Relaxed structures: WMoSTe3

In WMoSTe3, one Mo atom in 4 was replaced by Sc, V or Bi. All runs used one cell of 24 atoms, in which the atoms and the lattice relaxed.

Sc substituting for Mo in WMoSTe3 (P3m1), 1 in 4, relaxed in rVV10:
{"group": "P3m1", "cell": {"a": 6.994, "c": 13.951}, "sites": [["Mo", "3d", 0.0127, 0.5064, 0.7424], ["S", "1a", 0, 0, 0.3721], ["S", "3d", 0.5001, 0.0002, 0.3723], ["Sc", "1a", 0, 0, 0.7434], ["Te", "1a", 0, 0, 0.1323], ["Te", "1c", "2/3", "1/3", 0.6143], ["Te", "1c", "2/3", "1/3", 0.8702], ["Te", "3d", 0.1692, 0.3385, 0.8845], ["Te", "3d", 0.1699, 0.3398, 0.6006], ["Te", "3d", 0.5003, 0.0005, 0.132], ["W", "1c", "2/3", "1/3", 0.2683], ["W", "3d", 0.1668, 0.3336, 0.268]]}

V substituting for Mo in WMoSTe3 (P3m1), 1 in 4, relaxed in rVV10:
{"group": "P3m1", "cell": {"a": 6.989, "c": 13.772}, "sites": [["Mo", "3d", 0.5046, 0.0092, 0.7424], ["S", "1a", 0, 0, 0.374], ["S", "3d", 0.0003, 0.5001, 0.3741], ["Te", "1a", 0, 0, 0.1305], ["Te", "1c", "2/3", "1/3", 0.6033], ["Te", "1c", "2/3", "1/3", 0.881], ["Te", "3d", 0.0002, 0.5001, 0.1306], ["Te", "3d", 0.1644, 0.3288, 0.6096], ["Te", "3d", 0.1645, 0.329, 0.8748], ["V", "1a", 0, 0, 0.7424], ["W", "1c", "2/3", "1/3", 0.2685], ["W", "3d", 0.1666, 0.3332, 0.2685]]}

Bi substituting for Mo in WMoSTe3 (P3m1), 1 in 4, relaxed in rVV10:
24
Lattice="6.0115 3.5325 -0.0103 -6.0354 3.5738 -0.0045 -0.0075 -0.0329 14.3871" pbc="T T T"
Te -1.021 1.779 1.965
Te -4.035 3.565 1.952
Te 1.976 3.553 1.968
Te -1.024 5.32 1.959
W 4.004 3.534 3.842
W 0.988 5.337 3.849
W 0.997 1.768 3.852
W -2.024 3.556 3.855
S -1.02 1.779 5.307
S -4.035 3.574 5.314
S 1.98 3.559 5.29
S -1.023 5.33 5.295
Te 3.835 3.216 8.27
Te 1.109 1.897 8.5
Te -2.066 3.63 8.752
Te 1.01 5.325 9.037
Bi -1.066 1.381 10.655
Mo 2.335 3.311 10.669
Mo -4.064 3.912 10.666
Mo -1.344 5.503 10.667
Te 1.009 5.321 12.281
Te -2.064 3.611 12.559
Te 1.102 1.869 12.85
Te 3.854 3.253 13.063
